Magnetic moments of ErNi4B (P6/mmm)

The starting structure is Materials Project mp-12965.

Method
VASP relaxed the atoms and the lattice in PBE, with PBE PAW potentials (B, Ni_pv, Er_3), a 520 eV cutoff, Gaussian smearing of 0.1 eV and 6×6×4 k-points along the computed cell's own vectors. The spins are collinear and spin–orbit coupling is left out, so no moment has an orbital part. An atom's moment is the part within a sphere round it, so the atoms' moments needn't add up to the cell's.

Computing times, on virtual CPUs of a shared Intel Xeon server
Method | k-points | Work | Runs | Total CPU time
PBE (VASP) | 6×6×4 | 1 cell of 12 atoms, relaxed | 6 | 9.7 h
A total includes any relaxation, mostly from another method's geometry, and further runs for band edges, spin states, other properties or references, whose cells and meshes can differ.

The 4f electrons of Er are frozen in the core, as in Er³⁺, so no computed moment includes theirs. By Hund's rules the free ion has 9 μB, from spin and orbit together, and a crystal's field can lower that. The PBE formation energy is against the pure elements, each relaxed by the same method, and has no fitted corrections. In a test on known compounds, such values lay typically 0.05 eV per atom from measured enthalpies, and over 0.18 in one case of ten. It doesn't show whether the crystal is stable against other compounds.

Structure
The crystal is hexagonal (P6/mmm). Its 12-atom cell in POSCAR format:
ErNi4B
1.0
4.9397 0 0
-2.4699 4.2779 0
0 0 6.9343
B Ni Er
2 8 2
Direct
0.6667 0.3333 0.5
0.3333 0.6667 0.5
0.3333 0.6667 0
0.6667 0.3333 0
0.5 0 0.2917
0.5 0.5 0.2917
0 0.5 0.2917
0.5 0 0.7083
0.5 0.5 0.7083
0 0.5 0.7083
0 0 0.5
0 0 0

Spin moments in μB, without the 4f electrons of Er, in the same order of atoms:
PBE: 0.00 0.00 0.00 0.00 0.00 0.00 0.00 0.00 0.00 0.00 0.00 0.00

Results
Property | Method and value
Net spin moment of the 12-atom cell, without the 4f electrons of Er | PBE gives 0.00 μB
Formation energy | PBE gives −0.510 eV/atom
Volume | PBE gives 12.21 Å³ per atom

In PBE the state given has no atom with a moment of 0.1 μB or more, and no gap or one of under 0.1 eV. Its spins started with sizes of 1.5 μB on Ni. The crystal was first relaxed from a start with parallel spins, and two other patterns of signs were then tried at that geometry. Both ended with much the same moments as the first. An order that wasn't tried may lie lower. The relaxation kept the symmetry of the atoms and their starting spins. Any distortions of under 0.02 Å were then averaged out.

Experiment
The measured lattice constant a is 4.957 Å at 295 K (Alleno and Mazumdar, 2013), while PBE gives 4.940 Å. The measured lattice constant c is 6.932 Å at 295 K (Alleno and Mazumdar, 2013), while PBE gives 6.934 Å. The measured ordered moment of Er is 8.7 μB at 2 K (Alleno and Mazumdar, 2013; it includes the orbital moment). The measured saturation moment per atom is 1.283 μB (quoted by Alleno et al., 2013; it includes the orbital moment).